Relaxed structures: Ga2ScAlO6

Biaxial strain was applied to Ga2ScAlO6 in the (100) plane. Positive strain is tensile. Indices refer to the conventional cell of the ordered crystal (P1). The atoms and the rest of the lattice relaxed, so that the only stress is the imposed one.

Ga2ScAlO6 (P1), +0.5% biaxial strain in the (100) plane, relaxed in PBEsol:
20
Lattice="-2.8751 0.6171 -5.4041 2.0972 -6.0056 0.0062 -6.6848 -0.0001 -0.015" pbc="T T T"
O -7.184 -3.442 -5.192
O -7.46 0.538 -4.747
Sc -2.109 -4.336 -4.564
Al -5.489 -3.568 -4.474
O -5.372 -1.594 -4.39
O -3.705 -3.425 -3.799
Ga -3.423 -1.449 -3.601
Ga -6.838 -0.765 -3.557
O -1.413 -5.576 -3.233
O -1.598 -1.732 -2.905
O -6.009 -3.775 -2.624
O -6.062 0.077 -2.112
Al -0.66 -4.707 -1.893
Sc -4.143 -3.929 -1.78
O -3.888 -1.834 -1.617
O -1.989 -3.833 -1.029
Ga -1.908 -1.808 -0.952
O 0.074 -5.853 -0.756
Ga -5.334 -0.971 -0.79
O -0.116 -1.901 -0.113

Ga2ScAlO6 (P1), +1% biaxial strain in the (100) plane, relaxed in PBEsol:
20
Lattice="-2.9018 0.6206 -5.3822 2.1076 -6.0355 0.0115 -6.718 -0.0001 -0.0305" pbc="T T T"
O -7.229 -3.47 -5.174
O -7.509 0.543 -4.745
Sc -2.125 -4.365 -4.536
Al -5.524 -3.586 -4.467
O -5.413 -1.606 -4.378
O -3.73 -3.438 -3.797
Ga -3.445 -1.457 -3.589
Ga -6.883 -0.763 -3.56
O -1.424 -5.61 -3.212
O -1.613 -1.731 -2.895
O -6.039 -3.804 -2.617
O -6.097 0.085 -2.122
Al -0.664 -4.735 -1.878
Sc -4.168 -3.946 -1.781
O -3.917 -1.847 -1.617
O -2.002 -3.85 -1.032
Ga -1.922 -1.817 -0.948
Ga -5.367 -0.97 -0.805
O 0.068 -5.886 -0.741
O -0.121 -1.899 -0.118

Ga2ScAlO6 (P1), +1.5% biaxial strain in the (100) plane, relaxed in PBEsol:
20
Lattice="-2.9288 0.6233 -5.3605 2.1181 -6.0654 0.0161 -6.7513 -0.0001 -0.0465" pbc="T T T"
O -7.274 -3.499 -5.156
O -7.558 0.547 -4.744
Sc -2.143 -4.394 -4.509
Al -5.56 -3.604 -4.459
O -5.454 -1.619 -4.367
O -3.755 -3.451 -3.796
Ga -3.467 -1.465 -3.577
Ga -6.927 -0.761 -3.563
O -1.434 -5.644 -3.192
O -1.629 -1.731 -2.887
O -6.07 -3.833 -2.61
O -6.132 0.094 -2.133
Al -0.668 -4.765 -1.863
Sc -4.194 -3.962 -1.782
O -3.946 -1.86 -1.618
O -2.013 -3.866 -1.036
Ga -1.934 -1.826 -0.944
Ga -5.399 -0.967 -0.821
O 0.062 -5.92 -0.728
O -0.126 -1.896 -0.124

Ga2ScAlO6 (P1), +1.5% biaxial strain in the (100) plane, other dimensions held, relaxed in PBEsol:
20
Lattice="-2.8914 0.6219 -5.4263 2.1181 -6.0654 -0.0001 -6.7513 -0.0001 0.0001" pbc="T T T"
O -7.232 -3.512 -5.214
O -7.515 0.537 -4.761
Sc -2.117 -4.383 -4.59
Al -5.53 -3.611 -4.482
O -5.427 -1.624 -4.396
O -3.725 -3.455 -3.817
Ga -3.452 -1.459 -3.61
Ga -6.896 -0.767 -3.559
O -1.431 -5.628 -3.247
O -1.613 -1.715 -2.91
O -6.049 -3.846 -2.625
O -6.116 0.076 -2.109
Al -0.66 -4.759 -1.906
Sc -4.165 -3.972 -1.786
O -3.935 -1.86 -1.617
O -1.995 -3.859 -1.045
Ga -1.929 -1.822 -0.951
O 0.058 -5.911 -0.751
Ga -5.388 -0.979 -0.783
O -0.129 -1.886 -0.105
